Relaxed structures: RuIr7

In RuIr7, every Ru atom was replaced by Ni or Rh. Each began in the structure of RuIr7, and the atoms and the lattice relaxed within its symmetry.

RuIr7 (Fm-3m), relaxed in BLYP (VASP):
{"group": "Fm-3m", "cell": {"a": 7.869}, "sites": [["Ir", "4b", 0, 0, 0.5], ["Ir", "24d", 0, 0.25, 0.25], ["Ru", "4a", 0, 0, 0]]}

RuIr7 (Fm-3m), relaxed in BEEF-vdW (VASP):
{"group": "Fm-3m", "cell": {"a": 7.747}, "sites": [["Ir", "4b", 0, 0, 0.5], ["Ir", "24d", 0, 0.25, 0.25], ["Ru", "4a", 0, 0, 0]]}

RuIr7 (Fm-3m), relaxed in MS2 (VASP):
{"group": "Fm-3m", "cell": {"a": 7.625}, "sites": [["Ir", "4b", 0, 0, 0.5], ["Ir", "24d", 0, 0.25, 0.25], ["Ru", "4a", 0, 0, 0]]}

RuIr7 (Fm-3m), relaxed in LDA (SIESTA):
{"group": "Fm-3m", "cell": {"a": 7.59}, "sites": [["Ir", "4b", 0, 0, 0.5], ["Ir", "24d", 0, 0.25, 0.25], ["Ru", "4a", 0, 0, 0]]}

NiIr7 (Fm-3m), spin-polarized, relaxed in BEEF-vdW (VASP):
{"group": "Fm-3m", "cell": {"a": 7.711}, "sites": [["Ir", "4b", 0, 0, 0.5], ["Ir", "24d", 0, 0.25, 0.25], ["Ni", "4a", 0, 0, 0]]}

RhIr7 (Fm-3m), relaxed in BLYP (VASP):
{"group": "Fm-3m", "cell": {"a": 7.879}, "sites": [["Ir", "4b", 0, 0, 0.5], ["Ir", "24d", 0, 0.25, 0.25], ["Rh", "4a", 0, 0, 0]]}

RhIr7 (Fm-3m), relaxed in BEEF-vdW (VASP):
{"group": "Fm-3m", "cell": {"a": 7.756}, "sites": [["Ir", "4b", 0, 0, 0.5], ["Ir", "24d", 0, 0.25, 0.25], ["Rh", "4a", 0, 0, 0]]}

RhIr7 (Fm-3m), relaxed in LDA (SIESTA):
{"group": "Fm-3m", "cell": {"a": 7.594}, "sites": [["Ir", "4b", 0, 0, 0.5], ["Ir", "24d", 0, 0.25, 0.25], ["Rh", "4a", 0, 0, 0]]}
